Relaxed structures: LaIn3

Films of LaIn3 with (111) faces were cut to different thicknesses. Each has the bulk's composition, and bare surfaces. The in-plane lattice was held at the bulk's, and all atoms relaxed.

The (111) surface of LaIn3 (Pm-3m), 8.1 Å film, relaxed in PBEsol (Quantum ESPRESSO):
12
Lattice="6.6513 0 0 -3.3256 5.7602 0 0 0 18.4214" pbc="T T F"
In 0 1.802 6.544
La 3.326 1.92 6.518
In -1.765 4.859 6.544
In 1.765 4.859 6.544
In 1.663 0.96 9.211
In 4.988 0.96 9.211
La 0 3.84 9.211
In 3.326 3.84 9.211
La 0 0 11.904
In 3.326 0.118 11.877
In 1.765 2.821 11.877
In 4.886 2.821 11.877

The (111) surface of LaIn3 (Pm-3m), 10.8 Å film, relaxed in PBEsol (Quantum ESPRESSO):
16
Lattice="6.6513 0 0 -3.3256 5.7602 0 0 0 21.1321" pbc="T T F"
In 0 1.813 6.526
La 3.326 1.92 6.481
In -1.755 4.853 6.526
In 1.755 4.853 6.526
In 1.665 0.961 9.198
In 4.987 0.961 9.198
La 0 3.84 9.235
In 3.326 3.838 9.198
La 0 0 11.897
In 3.326 0.002 11.934
In 1.665 2.879 11.934
In 4.987 2.879 11.934
In 0 2.027 14.606
In -1.57 4.747 14.606
In 1.57 4.747 14.606
La 3.326 1.92 14.651
